Relaxed structures: HfCoSi

Biaxial strain was applied to HfCoSi in the (001) plane. Positive strain is tensile. The atoms and the rest of the lattice relaxed, so that the only stress is the imposed one.

HfCoSi (Pnma), relaxed in r2SCAN (VASP):
{"group": "Pnma", "cell": {"a": 6.36, "b": 3.811, "c": 7.016}, "sites": [["Co", "4c", 0.1441, 0.25, 0.4309], ["Hf", "4c", 0.0067, 0.25, 0.805], ["Si", "4c", 0.219, 0.75, 0.6047]]}

HfCoSi (Pnma), relaxed in PBEsol (VASP):
{"group": "Pnma", "cell": {"a": 6.334, "b": 3.798, "c": 6.995}, "sites": [["Co", "4c", 0.1454, 0.25, 0.4308], ["Hf", "4c", 0.007, 0.25, 0.8061], ["Si", "4c", 0.2187, 0.75, 0.6056]]}

HfCoSi (Pnma), -2.4% biaxial strain in the (001) plane, relaxed in r2SCAN (VASP):
{"group": "Pnma", "cell": {"a": 6.208, "b": 3.72, "c": 7.171}, "sites": [["Co", "4c", 0.1475, 0.25, 0.4305], ["Hf", "4c", 0.0134, 0.25, 0.8082], ["Si", "4c", 0.2194, 0.75, 0.6056]]}

HfCoSi (Pnma), -2.4% biaxial strain in the (001) plane, relaxed in PBEsol (VASP):
{"group": "Pnma", "cell": {"a": 6.182, "b": 3.706, "c": 7.157}, "sites": [["Co", "4c", 0.1486, 0.25, 0.4308], ["Hf", "4c", 0.0143, 0.25, 0.8094], ["Si", "4c", 0.2194, 0.75, 0.6069]]}

HfCoSi (Pnma), -1.2% biaxial strain in the (001) plane, relaxed in r2SCAN (VASP):
{"group": "Pnma", "cell": {"a": 6.284, "b": 3.765, "c": 7.092}, "sites": [["Co", "4c", 0.1457, 0.25, 0.4307], ["Hf", "4c", 0.0101, 0.25, 0.8065], ["Si", "4c", 0.2193, 0.75, 0.6052]]}

HfCoSi (Pnma), -1.2% biaxial strain in the (001) plane, relaxed in PBEsol (VASP):
{"group": "Pnma", "cell": {"a": 6.258, "b": 3.752, "c": 7.075}, "sites": [["Co", "4c", 0.147, 0.25, 0.4308], ["Hf", "4c", 0.0108, 0.25, 0.8078], ["Si", "4c", 0.2191, 0.75, 0.6063]]}

HfCoSi (Pnma), +1.2% biaxial strain in the (001) plane, relaxed in r2SCAN (VASP):
{"group": "Pnma", "cell": {"a": 6.437, "b": 3.857, "c": 6.944}, "sites": [["Co", "4c", 0.1427, 0.25, 0.4312], ["Hf", "4c", 0.0034, 0.25, 0.8041], ["Si", "4c", 0.2186, 0.75, 0.6045]]}

HfCoSi (Pnma), +1.2% biaxial strain in the (001) plane, relaxed in PBEsol (VASP):
{"group": "Pnma", "cell": {"a": 6.41, "b": 3.843, "c": 6.917}, "sites": [["Co", "4c", 0.1439, 0.25, 0.4311], ["Hf", "4c", 0.0034, 0.25, 0.8051], ["Si", "4c", 0.218, 0.75, 0.6052]]}

HfCoSi (Pnma), +2.4% biaxial strain in the (001) plane, relaxed in r2SCAN (VASP):
{"group": "Pnma", "cell": {"a": 6.513, "b": 3.903, "c": 6.873}, "sites": [["Co", "4c", 0.1412, 0.25, 0.4316], ["Hf", "4c", 0, 0.75, 0.1964], ["Si", "4c", 0.2179, 0.75, 0.6044]]}

HfCoSi (Pnma), +2.4% biaxial strain in the (001) plane, relaxed in PBEsol (VASP):
{"group": "Pnma", "cell": {"a": 6.486, "b": 3.889, "c": 6.841}, "sites": [["Co", "4c", 0.1426, 0.25, 0.4315], ["Hf", "4c", 0.0004, 0.75, 0.1952], ["Si", "4c", 0.2171, 0.75, 0.6051]]}

HfCoSi (Pnma), +2.4% biaxial strain in the (001) plane, other dimensions held, relaxed in r2SCAN (VASP):
{"group": "Pnma", "cell": {"a": 6.513, "b": 3.903, "c": 7.015}, "sites": [["Co", "4c", 0.1412, 0.25, 0.4312], ["Hf", "4c", 0.0027, 0.25, 0.8024], ["Si", "4c", 0.2189, 0.75, 0.6038]]}

HfCoSi (Pnma), +2.4% biaxial strain in the (001) plane, other dimensions held, relaxed in PBEsol (VASP):
{"group": "Pnma", "cell": {"a": 6.486, "b": 3.889, "c": 6.995}, "sites": [["Co", "4c", 0.1427, 0.25, 0.431], ["Hf", "4c", 0.0027, 0.25, 0.8034], ["Si", "4c", 0.2183, 0.75, 0.6044]]}
